Relaxed structures: RbZn4As3

One point defect at a time was put into RbZn4As3: As vacancy (8-fold site); Rb vacancy; F interstitial. The perfect cell has 32 atoms. Its lattice was held, and the atoms relaxed.

RbZn4As3 (P4/mmm), relaxed in r2SCAN (VASP):
{"group": "P4/mmm", "cell": {"a": 4.152, "c": 10.434}, "sites": [["As", "1a", 0, 0, 0], ["As", "2h", 0.5, 0.5, 0.2893], ["Rb", "1b", 0, 0, 0.5], ["Zn", "4i", 0, 0.5, 0.1576]]}

A neutral As vacancy (8-fold site) in RbZn4As3 (P4/mmm), 32-atom cell, spin-polarized, relaxed in r2SCAN (VASP):
{"group": "I4/mmm", "cell": {"a": 8.303, "c": 20.868}, "sites": [["As", "2b", 0, 0, 0.5], ["As", "4c", 0, 0.5, 0], ["As", "16m", 0.243, 0.243, 0.1391], ["Rb", "4d", 0, 0.5, 0.25], ["Rb", "4e", 0, 0, 0.2497], ["Zn", "16n", 0, 0.2342, 0.0669], ["Zn", "16n", 0, 0.2533, 0.4215]]}

A neutral As vacancy (8-fold site) in RbZn4As3 (P4/mmm), 32-atom cell, spin-polarized, relaxed in PBEsol (GPAW):
{"group": "I4/mmm", "cell": {"a": 8.264, "c": 20.463}, "sites": [["As", "2b", 0, 0, 0.5], ["As", "4c", 0, 0.5, 0], ["As", "16m", 0.2426, 0.2426, 0.1409], ["Rb", "4d", 0, 0.5, 0.25], ["Rb", "4e", 0, 0, 0.2505], ["Zn", "16n", 0, 0.2331, 0.0672], ["Zn", "16n", 0, 0.2534, 0.4213]]}

A neutral F interstitial in RbZn4As3 (P4/mmm), 32-atom cell, relaxed in r2SCAN (VASP):
33
Lattice="0 -8.3032 0 8.3032 0 0 -4.1516 -4.1516 10.434" pbc="T T T"
As 4.152 -4.089 0.013
Zn 1.933 -8.24 1.376
Zn 6.37 -8.24 1.376
Zn 0 -6.084 1.455
Zn 0 -2.094 1.455
Zn 4.152 -6.315 1.65
Zn 4.152 -1.862 1.65
Zn 2.443 -4.089 2.041
Zn 5.86 -4.089 2.041
As 1.992 -6.309 2.904
As 6.311 -6.309 2.904
As 1.992 -1.869 2.904
As 6.311 -1.869 2.904
F 4.152 -4.089 3.25
Rb 4.152 -8.24 5.116
Rb 0 -4.089 5.073
Rb 0 -8.24 5.172
Rb 4.152 -4.089 5.718
As -2.027 -10.25 7.344
As 2.027 -10.25 7.344
As -2.027 -6.231 7.344
As 2.027 -6.231 7.344
Zn -1.986 -4.089 8.591
Zn 1.986 -4.089 8.591
Zn 4.152 -10.276 8.662
Zn 4.152 -6.205 8.662
Zn 0 -10.234 8.786
Zn 0 -6.247 8.786
Zn -2.105 -8.24 8.88
Zn 2.105 -8.24 8.88
As 4.152 -4.089 10.15
As 0 -12.392 10.308
As 4.152 -8.24 10.355

A neutral F interstitial in RbZn4As3 (P4/mmm), 32-atom cell, relaxed in PBEsol (GPAW):
33
Lattice="0 -8.2641 0 8.2641 0 0 -4.132 -4.132 10.2313" pbc="T T T"
As 4.132 -4.069 0.013
Zn 1.966 -8.201 1.362
Zn 6.298 -8.201 1.362
Zn 0 -6.129 1.432
Zn 0 -2.01 1.432
Zn 4.132 -6.238 1.635
Zn 4.132 -1.901 1.635
Zn 2.368 -4.069 1.953
Zn 5.897 -4.069 1.953
As 1.984 -6.277 2.896
As 6.28 -6.277 2.896
As 1.984 -1.862 2.896
As 6.28 -1.862 2.896
F 4.132 -4.069 3.17
Rb 4.132 -8.201 5.015
Rb 0 -4.069 4.969
Rb 0 -8.201 5.078
Rb 4.132 -4.069 5.621
As -2.016 -10.2 7.16
As 2.016 -10.2 7.16
As -2.016 -6.203 7.16
As 2.016 -6.203 7.16
Zn -1.994 -4.069 8.428
Zn 1.994 -4.069 8.428
Zn 4.132 -10.194 8.487
Zn 4.132 -6.209 8.487
Zn 0 -10.2 8.612
Zn 0 -6.203 8.612
Zn -2.094 -8.201 8.689
Zn 2.094 -8.201 8.689
As 4.132 -4.069 9.946
As 0 -12.334 10.114
As 4.132 -8.201 10.198
